Relaxed structures: Ga4AlP3As2

Biaxial strain was applied to Ga4AlP3As2 in the (10-10) plane. Positive strain is tensile. Indices refer to the conventional cell of the ordered crystal (R3m). The atoms and the rest of the lattice relaxed, so that the only stress is the imposed one.

Ga4AlP3As2 (R3m), -3% biaxial strain in the (10-10) plane, relaxed in r2SCAN:
{"group": "Cm", "cell": {"a": 6.911, "b": 3.801, "c": 15.723, "beta": 99.29}, "sites": [["Al", "2a", 0.4027, 0, 0.2033], ["As", "2a", 0.1484, 0, 0.451], ["As", "2a", 0.348, 0, 0.0485], ["Ga", "2a", 0.001, 0, 0.9957], ["Ga", "2a", 0.1017, 0.5, 0.8008], ["Ga", "2a", 0.2035, 0, 0.6055], ["Ga", "2a", 0.3014, 0.5, 0.3985], ["P", "2a", 0.0488, 0.5, 0.6512], ["P", "2a", 0.2474, 0.5, 0.2488], ["P", "2a", 0.4472, 0.5, 0.8467]]}

Ga4AlP3As2 (R3m), -3% biaxial strain in the (10-10) plane, relaxed in PBEsol:
{"group": "Cm", "cell": {"a": 6.908, "b": 3.794, "c": 15.696, "beta": 99.35}, "sites": [["Al", "2a", 0.4029, 0, 0.2034], ["As", "2a", 0.1483, 0, 0.4511], ["As", "2a", 0.3478, 0, 0.0483], ["Ga", "2a", 0.001, 0, 0.9955], ["Ga", "2a", 0.1018, 0.5, 0.8009], ["Ga", "2a", 0.2038, 0, 0.6058], ["Ga", "2a", 0.3015, 0.5, 0.3985], ["P", "2a", 0.0487, 0.5, 0.6512], ["P", "2a", 0.2473, 0.5, 0.2488], ["P", "2a", 0.4469, 0.5, 0.8464]]}

Ga4AlP3As2 (R3m), -1.5% biaxial strain in the (10-10) plane, relaxed in r2SCAN:
{"group": "Cm", "cell": {"a": 6.847, "b": 3.859, "c": 15.94, "beta": 98.65}, "sites": [["Al", "2a", 0.4018, 0, 0.2029], ["As", "2a", 0.1494, 0, 0.4513], ["As", "2a", 0.3489, 0, 0.0488], ["Ga", "2a", 0.1008, 0.5, 0.8003], ["Ga", "2a", 0.2025, 0, 0.6051], ["Ga", "2a", 0.3002, 0.5, 0.3981], ["Ga", "2a", 0.4996, 0.5, 0.9953], ["P", "2a", 0.0498, 0.5, 0.6517], ["P", "2a", 0.2488, 0.5, 0.2494], ["P", "2a", 0.4483, 0.5, 0.8472]]}

Ga4AlP3As2 (R3m), -1.5% biaxial strain in the (10-10) plane, relaxed in PBEsol:
{"group": "Cm", "cell": {"a": 6.839, "b": 3.853, "c": 15.91, "beta": 98.67}, "sites": [["Al", "2a", 0.4019, 0, 0.2029], ["As", "2a", 0.1494, 0, 0.4515], ["As", "2a", 0.3487, 0, 0.0486], ["Ga", "2a", 0.1009, 0.5, 0.8004], ["Ga", "2a", 0.2027, 0, 0.6053], ["Ga", "2a", 0.3003, 0.5, 0.3982], ["Ga", "2a", 0.4996, 0.5, 0.995], ["P", "2a", 0.0498, 0.5, 0.6517], ["P", "2a", 0.2487, 0.5, 0.2494], ["P", "2a", 0.4481, 0.5, 0.8469]]}

Ga4AlP3As2 (R3m), +1.5% biaxial strain in the (10-10) plane, relaxed in r2SCAN:
{"group": "Cm", "cell": {"a": 6.731, "b": 3.977, "c": 16.378, "beta": 97.49}, "sites": [["Al", "2a", 0.1, 0.5, 0.7978], ["As", "2a", 0.1496, 0.5, 0.9508], ["As", "2a", 0.3485, 0.5, 0.5483], ["Ga", "2a", 0.0029, 0, 0.0053], ["Ga", "2a", 0.2016, 0, 0.6024], ["Ga", "2a", 0.2992, 0.5, 0.3956], ["Ga", "2a", 0.4008, 0, 0.2003], ["P", "2a", 0.05, 0, 0.1521], ["P", "2a", 0.249, 0, 0.7498], ["P", "2a", 0.4485, 0, 0.3476]]}

Ga4AlP3As2 (R3m), +1.5% biaxial strain in the (10-10) plane, relaxed in PBEsol:
{"group": "Cm", "cell": {"a": 6.715, "b": 3.97, "c": 16.346, "beta": 97.46}, "sites": [["Al", "2a", 0.3999, 0, 0.2022], ["As", "2a", 0.1517, 0, 0.452], ["As", "2a", 0.3504, 0, 0.0491], ["Ga", "2a", 0.0992, 0.5, 0.7997], ["Ga", "2a", 0.2008, 0, 0.6046], ["Ga", "2a", 0.2984, 0.5, 0.3976], ["Ga", "2a", 0.497, 0.5, 0.9943], ["P", "2a", 0.0516, 0.5, 0.6525], ["P", "2a", 0.2511, 0.5, 0.2503], ["P", "2a", 0.45, 0.5, 0.8477]]}

Ga4AlP3As2 (R3m), +3% biaxial strain in the (10-10) plane, relaxed in r2SCAN:
{"group": "Cm", "cell": {"a": 6.68, "b": 4.036, "c": 16.6, "beta": 96.97}, "sites": [["Al", "2a", 0.1007, 0.5, 0.798], ["As", "2a", 0.149, 0.5, 0.9507], ["As", "2a", 0.3475, 0.5, 0.5482], ["Ga", "2a", 0.004, 0, 0.0055], ["Ga", "2a", 0.2023, 0, 0.6026], ["Ga", "2a", 0.2998, 0.5, 0.3958], ["Ga", "2a", 0.4015, 0, 0.2005], ["P", "2a", 0.0493, 0, 0.1518], ["P", "2a", 0.2481, 0, 0.7496], ["P", "2a", 0.4477, 0, 0.3473]]}

Ga4AlP3As2 (R3m), +3% biaxial strain in the (10-10) plane, relaxed in PBEsol:
{"group": "Cm", "cell": {"a": 6.66, "b": 4.029, "c": 16.566, "beta": 96.89}, "sites": [["Al", "2a", 0.3991, 0, 0.202], ["As", "2a", 0.1528, 0, 0.4521], ["As", "2a", 0.351, 0, 0.0492], ["Ga", "2a", 0.0984, 0.5, 0.7994], ["Ga", "2a", 0.2001, 0, 0.6044], ["Ga", "2a", 0.2976, 0.5, 0.3974], ["Ga", "2a", 0.4958, 0.5, 0.9941], ["P", "2a", 0.0524, 0.5, 0.6528], ["P", "2a", 0.2521, 0.5, 0.2506], ["P", "2a", 0.4508, 0.5, 0.848]]}

Ga4AlP3As2 (R3m), +3% biaxial strain in the (10-10) plane, other dimensions held, relaxed in r2SCAN:
{"group": "Cm", "cell": {"a": 6.787, "b": 4.036, "c": 16.633, "beta": 97.82}, "sites": [["Al", "2a", 0.1004, 0.5, 0.7978], ["As", "2a", 0.1489, 0.5, 0.9509], ["As", "2a", 0.3481, 0.5, 0.5484], ["Ga", "2a", 0.003, 0, 0.0053], ["Ga", "2a", 0.202, 0, 0.6025], ["Ga", "2a", 0.2997, 0.5, 0.3957], ["Ga", "2a", 0.401, 0, 0.2003], ["P", "2a", 0.0497, 0, 0.1519], ["P", "2a", 0.2488, 0, 0.7498], ["P", "2a", 0.4484, 0, 0.3474]]}

Ga4AlP3As2 (R3m), +3% biaxial strain in the (10-10) plane, other dimensions held, relaxed in PBEsol:
{"group": "Cm", "cell": {"a": 6.775, "b": 4.029, "c": 16.602, "beta": 97.82}, "sites": [["Al", "2a", 0.1006, 0.5, 0.7978], ["As", "2a", 0.1488, 0.5, 0.951], ["As", "2a", 0.348, 0.5, 0.5482], ["Ga", "2a", 0.0031, 0, 0.0056], ["Ga", "2a", 0.2021, 0, 0.6025], ["Ga", "2a", 0.2998, 0.5, 0.3955], ["Ga", "2a", 0.4011, 0, 0.2003], ["P", "2a", 0.0496, 0, 0.1521], ["P", "2a", 0.2487, 0, 0.7496], ["P", "2a", 0.4483, 0, 0.3474]]}
